Orthorhombic Li2AgP from first principles

This crystal was derived from Li2AgSb (Cmcm; itself made from Na2AgSb by substitution) by replacing Sb by P.

Structure relaxed by PBE in the program VASP. Relaxed separately: the machine-learned potential MACE-MPA-0.

Computing times, on virtual CPUs of a shared server
Method | k-points | One run
PBE (VASP) | 5×5×4 | 62 s on 1 CPU
MACE-MPA-0 | n/a | under 1 s on 1 CPU
One run is the wall time to compute the 8-atom cell from scratch, at fixed geometry with those k-points, plus any analysis of its bands, orbitals and charges, which differs between methods.

A machine-learned potential finds that this structure, once disturbed, distorts and gains at least 7 meV per atom. The formation energy's elemental references include orthorhombic P.

The crystal is orthorhombic (Cmcm). Its primitive cell in extended XYZ format, in Å:
8
Lattice="0.5859 -4.944 0 4.9768 -0.1331 0 0 0 5.4979" pbc="T T T"
Li 5.19 -3.452 4.123
Li 0.373 -1.626 1.374
Li 1.653 -0.223 4.123
Li 3.91 -4.854 1.374
Ag 2.781 -2.539 0
Ag 2.781 -2.539 2.749
P 4.138 -1.052 4.123
P 1.424 -4.025 1.374

Property | PBE | MACE-MPA-0
Band gap (eV) | 0.06 | n/a
Formation energy (eV/atom) | −0.465 | −0.439
Volume per atom (Å³) | 16.86 | 16.86
Highest TO phonon at Γ (cm⁻¹) | 401 | 392

At 0 K, PBE finds it unstable against strain.